Relaxed structures: MgHgSi2As4

In MgHgSi2As4, a fraction x of the Si atoms was replaced by Ge. Every composition used one cell of 8 atoms with 2 of these sites, and the atoms and the lattice relaxed.

MgHgSi2As4 (I-4), relaxed in HSE06 (our DFT code):
{"group": "I-4", "cell": {"a": 5.896, "c": 10.896}, "sites": [["As", "8g", 0.2117, 0.2537, 0.3772], ["Hg", "2d", 0, 0.5, 0.75], ["Mg", "2a", 0, 0, 0], ["Si", "2b", 0, 0, 0.5], ["Si", "2c", 0, 0.5, 0.25]]}

MgHgSi2As4 (I-4), relaxed in AM05 (VASP):
{"group": "I-4", "cell": {"a": 5.897, "c": 10.909}, "sites": [["As", "8g", 0.2131, 0.2532, 0.377], ["Hg", "2d", 0, 0.5, 0.75], ["Mg", "2a", 0, 0, 0], ["Si", "2b", 0, 0, 0.5], ["Si", "2c", 0, 0.5, 0.25]]}

MgHgSi2As4 (I-4), relaxed in optPBE-vdW (VASP):
{"group": "I-4", "cell": {"a": 5.993, "c": 11.059}, "sites": [["As", "8g", 0.2129, 0.2559, 0.3782], ["Hg", "2d", 0, 0.5, 0.75], ["Mg", "2a", 0, 0, 0], ["Si", "2b", 0, 0, 0.5], ["Si", "2c", 0, 0.5, 0.25]]}

MgHgSi2As4 (I-4), relaxed in optB88-vdW (SIESTA):
{"group": "I-4", "cell": {"a": 5.994, "c": 11.078}, "sites": [["As", "8g", 0.2149, 0.2551, 0.3778], ["Hg", "2d", 0, 0.5, 0.75], ["Mg", "2a", 0, 0, 0], ["Si", "2b", 0, 0, 0.5], ["Si", "2c", 0, 0.5, 0.25]]}

MgHgSiGeAs4 (I-4), relaxed in PBEsol (our DFT code):
{"group": "I-4", "cell": {"a": 5.904, "c": 11.09}, "sites": [["As", "8g", 0.2193, 0.2588, 0.3737], ["Ge", "2b", 0, 0, 0.5], ["Hg", "2d", 0, 0.5, 0.75], ["Mg", "2a", 0, 0, 0], ["Si", "2c", 0, 0.5, 0.25]]}

MgHgSiGeAs4 (I-4), relaxed in r2SCAN (our DFT code):
{"group": "I-4", "cell": {"a": 5.924, "c": 11.09}, "sites": [["As", "8g", 0.2175, 0.2599, 0.3743], ["Ge", "2b", 0, 0, 0.5], ["Hg", "2d", 0, 0.5, 0.75], ["Mg", "2a", 0, 0, 0], ["Si", "2c", 0, 0.5, 0.25]]}

MgHgSiGeAs4 (I-4), relaxed in AM05 (VASP):
{"group": "I-4", "cell": {"a": 5.919, "c": 11.125}, "sites": [["As", "8g", 0.2189, 0.2588, 0.3738], ["Ge", "2b", 0, 0, 0.5], ["Hg", "2d", 0, 0.5, 0.75], ["Mg", "2a", 0, 0, 0], ["Si", "2c", 0, 0.5, 0.25]]}

MgHgSiGeAs4 (I-4), relaxed in optPBE-vdW (VASP):
{"group": "I-4", "cell": {"a": 6.022, "c": 11.292}, "sites": [["As", "8g", 0.2193, 0.2623, 0.3747], ["Ge", "2b", 0, 0, 0.5], ["Hg", "2d", 0, 0.5, 0.75], ["Mg", "2a", 0, 0, 0], ["Si", "2c", 0, 0.5, 0.25]]}

MgHgSiGeAs4 (I-4), relaxed in r2SCAN+D3(BJ) (our DFT code):
{"group": "I-4", "cell": {"a": 5.894, "c": 11.021}, "sites": [["As", "8g", 0.2179, 0.26, 0.3744], ["Ge", "2b", 0, 0, 0.5], ["Hg", "2d", 0, 0.5, 0.75], ["Mg", "2a", 0, 0, 0], ["Si", "2c", 0, 0.5, 0.25]]}

MgHgSiGeAs4 (I-4), relaxed in optB88-vdW (SIESTA):
{"group": "I-4", "cell": {"a": 6.025, "c": 11.318}, "sites": [["As", "8g", 0.2214, 0.2615, 0.3742], ["Ge", "2b", 0, 0, 0.5], ["Hg", "2d", 0, 0.5, 0.75], ["Mg", "2a", 0, 0, 0], ["Si", "2c", 0, 0.5, 0.25]]}

MgHgGe2As4 (I-4), relaxed in HSE06 (our DFT code):
{"group": "I-4", "cell": {"a": 5.96, "c": 11.254}, "sites": [["As", "8g", 0.2233, 0.2532, 0.3768], ["Ge", "2b", 0, 0, 0.5], ["Ge", "2c", 0, 0.5, 0.25], ["Hg", "2d", 0, 0.5, 0.75], ["Mg", "2a", 0, 0, 0]]}

MgHgGe2As4 (I-4), relaxed in AM05 (VASP):
{"group": "I-4", "cell": {"a": 5.961, "c": 11.268}, "sites": [["As", "8g", 0.2247, 0.2525, 0.3764], ["Ge", "2b", 0, 0, 0.5], ["Ge", "2c", 0, 0.5, 0.25], ["Hg", "2d", 0, 0.5, 0.75], ["Mg", "2a", 0, 0, 0]]}

MgHgGe2As4 (I-4), relaxed in optPBE-vdW (VASP):
{"group": "I-4", "cell": {"a": 6.065, "c": 11.468}, "sites": [["As", "8g", 0.2255, 0.2551, 0.3775], ["Ge", "2b", 0, 0, 0.5], ["Ge", "2c", 0, 0.5, 0.25], ["Hg", "2d", 0, 0.5, 0.75], ["Mg", "2a", 0, 0, 0]]}

MgHgGe2As4 (I-4), relaxed in r2SCAN+D3(BJ) (our DFT code):
{"group": "I-4", "cell": {"a": 5.933, "c": 11.167}, "sites": [["As", "8g", 0.2237, 0.2539, 0.3771], ["Ge", "2b", 0, 0, 0.5], ["Ge", "2c", 0, 0.5, 0.25], ["Hg", "2d", 0, 0.5, 0.75], ["Mg", "2a", 0, 0, 0]]}

MgHgGe2As4 (I-4), relaxed in optB88-vdW (SIESTA):
{"group": "I-4", "cell": {"a": 6.067, "c": 11.509}, "sites": [["As", "8g", 0.2276, 0.2545, 0.3772], ["Ge", "2b", 0, 0, 0.5], ["Ge", "2c", 0, 0.5, 0.25], ["Hg", "2d", 0, 0.5, 0.75], ["Mg", "2a", 0, 0, 0]]}
